Monoclinic Al3W2Mo from first principles

Al3W2Mo was modelled from Ta3W2Mo (P2/m; itself made from W by substitution) by replacing Ta by Al.

Our DFT code relaxed the cell in r2SCAN, with our DFT code's soft PAW datasets, plane waves to 500 eV, Gaussian smearing of 0.1 eV. That geometry also served for RPA@r2SCAN (VASP). A copy was also relaxed with the hybrid HSE06 (our DFT code) and PBEsol (our DFT code).

Computing times, on virtual CPUs of a shared Intel Xeon server
Method | k-points | One run
r2SCAN (our DFT code) | 13×8×5 | 1.7 min on 1 CPU
PBEsol (our DFT code) | 13×8×5 | 87 s on 1 CPU
r2SCAN+SOC (our DFT code) | 13×8×5 | 97 s on 2 CPUs
HSE06 (our DFT code) | 11×7×4 | 1.7 min on 2 CPUs
RPA@r2SCAN (VASP) | n/a | not given
PBEsol+DMFT (w2dynamics) | 14×8×6 | not given
One run is the wall time to compute the 6-atom cell from scratch, at fixed geometry with those k-points, plus any analysis of its bands, orbitals and charges, which differs between methods. The RPA's time for a cell covers about twenty starts of its program, on the primitive cell and several k-meshes, which count as one run. DMFT's k-points and times are for primitive cells, which can have fewer atoms, and one run covers its bands and all the iterations of its loop.

The RPA's numerical error is about 5 meV per atom in a crystal with a clear gap and 15 in one without, or at times three times that, so it doesn't resolve smaller differences. HSE06 tends to make a metal's bands too wide and its moments too large, so a GGA is often nearer to measurement. The density of states is a broadened average over interpolated bands, and can be 20% or more from the value at the Fermi level itself.

The crystal is monoclinic (P2/m). Its primitive cell in extended XYZ format, in Å:
6
Lattice="2.7069 0 0.1375 0 4.5485 0 0.3789 0 7.5351" pbc="T T T"
Mo 0.189 2.274 3.768
Al 0 0 0
Al 2.075 2.274 1.418
Al 1.011 2.274 6.255
W 1.114 0 2.498
W 1.972 0 5.174

At 0 K, r2SCAN finds no imaginary vibration at the zone centre.

Property | Method and value
Formation energy (eV/atom) | r2SCAN gives 0.010, HSE06 gives 0.029, PBEsol gives 0.027, RPA@r2SCAN gives 0.040
Volume per atom (Å³) | r2SCAN gives 15.42, HSE06 gives 15.41, PBEsol gives 15.32
Bulk modulus (GPa) | PBEsol gives 180
Density of states at E_F (states/eV per atom) | r2SCAN gives 0.53, HSE06 gives 0.45, PBEsol gives 0.59
Shear modulus (GPa) | PBEsol gives 65
Debye temperature from elasticity (K) | PBEsol gives 347

It has no band gap in r2SCAN, and the states at the Fermi level are mainly W d and Mo d. It has none in HSE06 either. The force field EAM disagrees on the bulk modulus, giving 107 GPa. Dynamical mean-field theory (PBEsol+DMFT in w2dynamics; U = 3.2 eV and J = 0.53 eV on Mo d) describes the paramagnet at 600 K. Such results depend on U and J. The paramagnet is a Fermi liquid. It has a mass enhancement of 1.0 and no large unscreened d moment.